Computed properties of TaNi7 (Fm-3m)

TaNi7 was derived from CrNi7 (Fm-3m) by replacing Cr by Ta.

How was it computed?
Structure relaxed by PBEsol in the program GPAW. Also run on that structure: r2SCAN (VASP) and OFR2 (VASP). Relaxed separately: the machine-learned potential MACE-MPA-0.

Computing times, on virtual CPUs of a shared Intel Xeon server
Method | k-points | One run
PBEsol (GPAW) | 10×10×10 | 2.7 min on 8 CPUs
r2SCAN (VASP) | 10×10×10 | not given
OFR2 (VASP) | 10×10×10 | not given
MACE-MPA-0 | n/a | under 1 s on 1 CPU
PBEsol+DMFT (w2dynamics) | 14×14×14 | not given
One run is the wall time to compute the 8-atom cell from scratch, at fixed geometry with those k-points, plus any analysis of its bands, orbitals and charges, which differs between methods. DMFT's k-points and times are for primitive cells, which can have fewer atoms, and one run covers its bands and all the iterations of its loop.

OFR2 is an orbital-free form of r2SCAN, made for metals, which takes the density's Laplacian in place of the kinetic energy density. The density of states is a broadened average over interpolated bands, and can be 20% or more from the value at the Fermi level itself. The spins were started parallel, and another order may lie lower.

Where are the atoms?
The crystal is cubic (Fm-3m). Its primitive cell in extended XYZ format, in Å:
8
Lattice="0 3.5534 3.5534 3.5534 0 3.5534 3.5534 3.5534 0" pbc="T T T"
Ta 0 0 0
Ni 3.553 3.553 3.553
Ni 0 1.777 1.777
Ni 1.777 3.553 1.777
Ni 3.553 1.777 1.777
Ni 1.777 0 1.777
Ni 1.777 1.777 3.553
Ni 1.777 1.777 0

What does the calculation predict?
Formation energy (eV/atom): PBEsol gives −0.133, MACE-MPA-0 gives −0.117
Spin moment per atom (μB): PBEsol gives 0.13, r2SCAN gives 0.28, OFR2 gives 0.23
Volume per atom (Å³): PBEsol gives 11.22, MACE-MPA-0 gives 11.75
Bulk modulus (GPa): MACE-MPA-0 gives 213
Density of states at E_F (states/eV per atom): PBEsol gives 1.24, r2SCAN gives 0.86, OFR2 gives 1.10

It has no band gap in PBEsol, and the states at the Fermi level are mainly Ni d. Dynamical mean-field theory (PBEsol+DMFT in w2dynamics; U = 8.5 eV and J = 0.93 eV on Ni d) describes the paramagnet at 600 K. Such results depend on U and J. The paramagnet is a Fermi liquid. It has a mass enhancement of 1.8 and no large unscreened d moment.

What is known of its stability?
At 0 K, MACE-MPA-0 finds no imaginary vibration in a supercell of 64 atoms.